Trigonal Hf3CN from first principles

Hf3CN was built from Zr3CN (R32; itself made from Zr3N2 by substitution) by replacing Zr by Hf.

Method
VASP relaxed the cell in PBEsol, with PBE PAW potentials (C, N, Hf_pv), a 520 eV cutoff, Gaussian smearing of 0.1 eV. A copy was also relaxed with the machine-learned potential MACE-MPA-0.

Computing times, on virtual CPUs of a shared server
Method | k-points | One run
PBEsol (VASP) | 7×7×7 | 2.1 min on 2 CPUs
LAK (VASP) | 7×7×7 | 3.5 min on 4 CPUs
MACE-MPA-0 | n/a | under 1 s on 1 CPU
One run is the wall time to compute the 10-atom cell from scratch, at fixed geometry with those k-points, plus any analysis of its bands, orbitals and charges, which differs between methods.

The density of states is a broadened average over interpolated bands, and can be 20% or more from the value at the Fermi level itself. The formation energy's elemental references include diamond-cubic C.

Structure
The crystal is trigonal (R32). Its primitive cell in JSON:
{"lattice_angstrom": [[2.7847, 1.6078, 5.187], [-2.7847, 1.6078, 5.187], [0.0, -3.2155, 5.187]], "species": ["C", "C", "N", "N", "Hf", "Hf", "Hf", "Hf", "Hf", "Hf"], "fractional": [[0.5882, 0.5882, 0.5882], [0.4118, 0.4118, 0.4118], [0.0883, 0.0883, 0.0883], [0.9117, 0.9117, 0.9117], [0.6774, 0.3226, 0.0], [0.3226, 0.0, 0.6774], [0.0, 0.6774, 0.3226], [0.5, 0.828, 0.172], [0.172, 0.5, 0.828], [0.828, 0.172, 0.5]]}

Stability
At 0 K, MACE-MPA-0 finds no imaginary vibration in a supercell of 80 atoms.

Properties
Property | Method and value
Formation energy (eV/atom) | PBEsol gives −1.185, MACE-MPA-0 gives −1.156
Volume per atom (Å³) | PBEsol gives 13.93, MACE-MPA-0 gives 14.37
Bulk modulus (GPa) | MACE-MPA-0 gives 221
Density of states within 0.4 eV of E_F (states/eV per atom) | PBEsol gives 0.55

It has no band gap in PBEsol, and the states at the Fermi level are mainly Hf d.